Relaxed structures from a DFT study of interstitial Cu in WO3 (P21/c)

They can include metastable forms and reference structures, such as a clean host or a free molecule. Learned potentials proposed many of the starting structures, and made any amorphous part.

A periodic cell (CuO48W16, charge +2, net moment 1 μB), relaxed in HSE06:
65
Lattice="0 -10.3897 0 10.5708 0 0.0118 5.0934 -5.1948 7.7434" pbc="T T T"
O 1.454 -3.48 0.045
O 3.691 -1.596 0.021
O 9.19 -1.517 0.03
O 3.941 -6.751 0.061
O 9.174 -6.775 0.093
Cu 1.709 -1.635 0.554
O 5.041 -10.22 1.64
O 2.375 -10.628 1.717
O 10.323 -10.158 1.702
W 6.538 -9.224 1.663
W 1.176 -9.07 1.681
O 5.05 -5.02 1.7
O 10.331 -4.995 1.681
W 6.501 -3.969 1.678
O 7.748 -10.574 1.81
O 2.432 -5.405 1.776
O 7.725 -5.359 1.807
W 1.26 -4.083 1.788
O 10.867 -2.258 1.936
O 5.508 -7.62 2.097
O 10.749 -7.536 2.098
O 5.484 -2.362 2.093
W 9.205 -11.79 2.2
O 2.813 -8.021 2.166
O 8.063 -8.009 2.245
W 3.98 -6.652 2.192
W 9.117 -6.585 2.216
O 8.116 -2.806 2.161
W 3.954 -11.767 2.28
O 2.844 -2.793 2.3
O 6.393 -9.419 3.835
O 11.732 -9.347 3.832
O 6.419 -4.127 3.821
O 11.665 -4.11 3.804
O 9.266 -11.503 3.91
O 3.956 -6.267 3.886
O 9.226 -6.219 3.922
O 3.989 -11.346 3.957
W 6.46 -9.019 5.525
W 11.733 -9.002 5.539
O 7.608 -7.652 5.497
W 6.431 -3.782 5.526
O 7.62 -12.838 5.574
O 12.901 -12.825 5.557
O 12.911 -7.653 5.572
W 11.761 -3.78 5.559
O 4.915 -13.159 5.651
O 10.224 -13.208 5.705
O 4.943 -7.991 5.673
O 10.216 -7.981 5.668
O 7.896 -5.068 5.925
O 13.177 -5.072 5.897
O 10.587 -10.568 6.044
O 7.902 -10.273 5.972
O 13.189 -10.266 6
W 9.121 -6.395 6.033
W 9.131 -11.611 6.093
W 14.428 -11.575 6.142
W 14.41 -6.42 6.061
O 5.317 -5.374 6.065
O 10.577 -5.385 6.11
O 5.316 -10.54 6.176
O 11.796 -14.068 7.706
O 6.434 -14.017 7.708
O 11.723 -8.846 7.719

A periodic cell (CuO48W16, charge +3), relaxed in r2SCAN:
65
Lattice="0 -10.3897 0 10.5708 0 0.0118 5.0934 -5.1948 7.7434" pbc="T T T"
O 1.456 -3.638 0.037
Cu 0.002 -2.6 0.002
O 3.967 -6.818 0.086
O 9.23 -6.763 0.064
O 3.919 -1.573 0.051
O 7.672 -10.617 1.724
O 5.03 -10.159 1.681
O 10.277 -10.187 1.675
W 1.191 -9.169 1.671
W 6.513 -9.178 1.651
O 2.421 -5.495 1.731
O 4.997 -5.004 1.688
W 6.487 -3.969 1.678
O 2.41 -10.587 1.758
O 7.708 -5.379 1.784
O 10.346 -5.004 1.751
O 10.732 -2.351 1.817
W 1.329 -4.125 1.894
O 10.779 -7.572 2.132
O 5.46 -2.365 2.107
W 3.875 -11.772 2.213
W 9.099 -11.719 2.226
O 8.101 -8.064 2.199
O 2.87 -8.04 2.195
O 5.574 -7.55 2.152
W 4 -6.671 2.152
W 9.161 -6.604 2.214
O 8.074 -2.796 2.235
O 2.793 -2.843 2.261
O 6.429 -9.377 3.829
O 11.737 -9.394 3.842
O 6.449 -4.159 3.84
O 11.728 -4.165 3.841
O 3.922 -11.382 3.921
O 9.245 -11.407 3.932
O 3.945 -6.229 3.921
O 9.209 -6.225 3.925
W 6.574 -9.068 5.536
W 11.765 -8.987 5.548
O 7.59 -7.592 5.53
O 12.871 -7.547 5.499
W 6.476 -3.762 5.548
W 11.671 -14.116 5.609
O 4.879 -13.204 5.626
O 10.095 -13.234 5.608
O 7.563 -12.712 5.563
O 12.795 -12.741 5.57
O 10.198 -8.023 5.649
O 4.937 -8.041 5.943
W 14.343 -6.27 5.866
O 8.002 -10.165 6.036
O 13.257 -10.184 6.015
O 5.324 -5.386 6.014
O 7.957 -5.001 5.989
O 13.251 -4.9 6.028
W 9.16 -11.61 6.111
W 14.454 -11.585 6.094
O 5.39 -10.594 6.083
O 10.641 -10.623 6.083
W 9.155 -6.395 6.087
O 10.669 -5.389 6.071
O 6.431 -14.008 7.7
O 11.704 -13.969 7.676
O 11.739 -8.811 7.712
O 14.212 -6.758 7.723

A periodic cell (CuO48W16, charge +2, net moment 1 μB), relaxed in DD-RSH-CAM:
65
Lattice="0 -10.3897 0 10.5708 0 0.0118 5.0934 -5.1948 7.7434" pbc="T T T"
O 3.678 -1.546 0.005
O 9.197 -1.444 0.023
O 3.941 -6.679 0.054
O 9.162 -6.708 0.085
O 1.465 -3.507 0.073
Cu 1.704 -1.629 0.562
O 2.391 -10.614 1.745
O 5.075 -10.25 1.678
O 10.355 -10.183 1.745
W 6.546 -9.226 1.663
W 1.181 -9.077 1.681
O 10.376 -5.025 1.715
W 6.508 -3.972 1.679
O 2.469 -5.366 1.828
O 5.097 -5.056 1.75
W 1.27 -4.081 1.797
O 7.783 -10.53 1.868
O 7.769 -5.313 1.863
O 10.841 -2.275 1.904
O 5.468 -7.655 2.041
O 10.711 -7.57 2.041
O 5.448 -2.397 2.044
O 2.784 -7.988 2.115
O 8.089 -2.763 2.105
W 9.209 -11.79 2.199
O 8.025 -7.96 2.192
W 3.978 -6.657 2.184
W 9.119 -6.58 2.209
W 3.959 -11.761 2.272
O 2.818 -2.755 2.257
O 6.376 -9.354 3.845
O 11.729 -9.277 3.839
O 6.415 -4.052 3.827
O 11.658 -4.045 3.813
O 9.265 -11.568 3.903
O 3.998 -11.403 3.945
O 3.965 -6.345 3.878
O 9.235 -6.289 3.913
W 6.458 -9.022 5.531
W 11.736 -9.003 5.544
O 7.65 -7.707 5.539
W 6.437 -3.781 5.53
O 7.667 -12.894 5.63
O 12.948 -12.885 5.605
O 12.954 -7.709 5.628
W 11.76 -3.784 5.562
O 4.967 -13.114 5.701
O 4.991 -7.947 5.729
O 10.265 -7.939 5.713
O 10.277 -13.16 5.753
O 13.126 -5.129 5.841
O 7.85 -10.326 5.928
O 13.139 -10.323 5.942
O 7.844 -5.127 5.87
O 10.532 -10.524 5.997
W 9.115 -6.397 6.029
O 5.263 -5.329 6.012
W 9.122 -11.606 6.092
W 14.42 -11.573 6.139
O 5.262 -10.495 6.145
W 14.402 -6.417 6.06
O 10.519 -5.338 6.076
O 6.432 -14.089 7.716
O 11.806 -14.137 7.716
O 11.723 -8.92 7.728

A periodic cell (CuO48W16, charge +2, atomic moments summing to 1 μB), relaxed in r2SCAN:
65
Lattice="0 -10.3897 0 10.5708 0 0.0118 5.0934 -5.1948 7.7434" pbc="T T T"
O 1.433 -3.464 0.026
O 3.702 -1.637 0.026
O 9.198 -1.579 0.037
O 3.946 -6.807 0.068
O 9.183 -6.833 0.096
Cu 1.711 -1.638 0.538
O 5.016 -10.194 1.617
O 2.366 -10.634 1.69
O 10.295 -10.133 1.675
W 6.532 -9.218 1.664
W 1.177 -9.061 1.681
O 2.404 -5.44 1.726
O 5.019 -4.991 1.664
O 10.299 -4.977 1.654
W 6.502 -3.963 1.674
O 7.715 -10.609 1.758
O 7.69 -5.399 1.758
W 1.252 -4.087 1.785
O 10.884 -2.244 1.966
O 5.536 -7.589 2.147
O 10.775 -7.513 2.139
O 5.509 -2.336 2.128
W 9.206 -11.786 2.198
O 2.839 -8.047 2.204
W 3.981 -6.644 2.195
W 9.117 -6.585 2.215
O 8.139 -2.837 2.198
W 3.95 -11.767 2.284
O 8.092 -8.041 2.282
O 2.861 -2.82 2.329
O 6.411 -9.471 3.828
O 11.739 -9.399 3.826
O 6.427 -4.183 3.815
O 11.675 -4.167 3.804
O 9.258 -11.449 3.917
O 3.943 -6.206 3.895
O 9.215 -6.164 3.924
O 3.976 -11.301 3.964
O 7.585 -12.795 5.534
O 12.864 -12.784 5.521
W 6.463 -9.023 5.523
W 11.731 -9.004 5.538
O 7.579 -7.616 5.463
O 12.878 -7.613 5.532
W 6.429 -3.783 5.526
O 4.88 -13.192 5.61
O 4.911 -8.024 5.632
O 10.183 -8.012 5.628
W 11.761 -3.784 5.566
O 10.19 -13.24 5.67
O 7.941 -10.232 6.017
O 13.222 -10.227 6.048
W 9.126 -6.395 6.034
O 7.929 -5.024 5.972
O 13.214 -5.032 5.952
W 9.136 -11.617 6.096
W 14.432 -11.58 6.143
O 10.624 -10.598 6.082
W 14.415 -6.429 6.063
O 5.354 -5.405 6.101
O 10.613 -5.415 6.138
O 5.35 -10.574 6.196
O 6.434 -13.959 7.701
O 11.786 -14.004 7.703
O 11.726 -8.789 7.711

A periodic cell (CuO48W16, charge +2, atomic moments summing to 1 μB), relaxed in r2SCAN:
65
Lattice="0 -10.3897 0 10.5708 0 0.0118 5.0934 -5.1948 7.7434" pbc="T T T"
O 4.058 -6.773 0.03
O 9.363 -1.538 0.047
O 9.314 -6.812 0.057
O 4.075 -1.671 0.096
O 7.686 -5.366 1.607
O 2.403 -10.585 1.654
O 7.698 -10.568 1.668
O 4.997 -10.201 1.748
W 1.277 -9.204 1.682
W 6.519 -9.2 1.66
O 2.419 -5.365 1.656
W 1.248 -3.982 1.659
W 6.548 -3.967 1.652
O 10.308 -10.159 1.802
O 5.026 -4.98 1.762
O 10.297 -4.991 1.765
O 2.779 -7.989 2.068
O 8.06 -7.992 2.103
O 8.065 -2.786 2.145
W 9.221 -11.773 2.225
W 3.932 -6.571 2.183
W 9.218 -6.602 2.166
O 2.776 -2.79 2.163
O 10.744 -2.373 2.216
W 3.951 -11.806 2.258
O 5.483 -7.559 2.25
O 10.735 -7.556 2.265
O 5.469 -2.399 2.325
O 6.547 -9.422 3.836
O 11.889 -9.362 3.838
O 9.115 -11.372 3.937
O 3.799 -6.205 3.895
O 8.881 -6.16 3.899
O 6.623 -4.321 3.901
O 11.838 -4.203 3.851
O 3.793 -11.354 3.954
Cu 6.88 -6.152 4.416
O 4.899 -13.216 5.512
O 10.188 -13.205 5.531
W 11.719 -8.954 5.538
O 4.903 -8.049 5.52
O 10.184 -7.997 5.484
O 12.855 -12.76 5.643
O 7.571 -12.722 5.612
W 6.368 -9.114 5.554
O 7.536 -7.536 5.574
O 12.878 -7.547 5.644
W 11.692 -3.821 5.552
W 6.438 -14.087 5.656
O 5.488 -5.533 5.834
O 5.377 -10.656 5.99
O 10.71 -10.581 6.009
O 10.684 -5.442 6.003
W 14.306 -11.594 6.088
W 9.172 -11.54 6.07
O 8.017 -10.146 6.083
O 13.275 -10.14 6.145
W 14.394 -6.396 6.072
O 13.322 -4.957 6.08
W 9.141 -6.414 6.155
O 8.04 -4.975 6.189
O 6.291 -14.018 7.663
O 11.602 -14.002 7.69
O 6.339 -8.793 7.687
O 11.589 -8.724 7.697
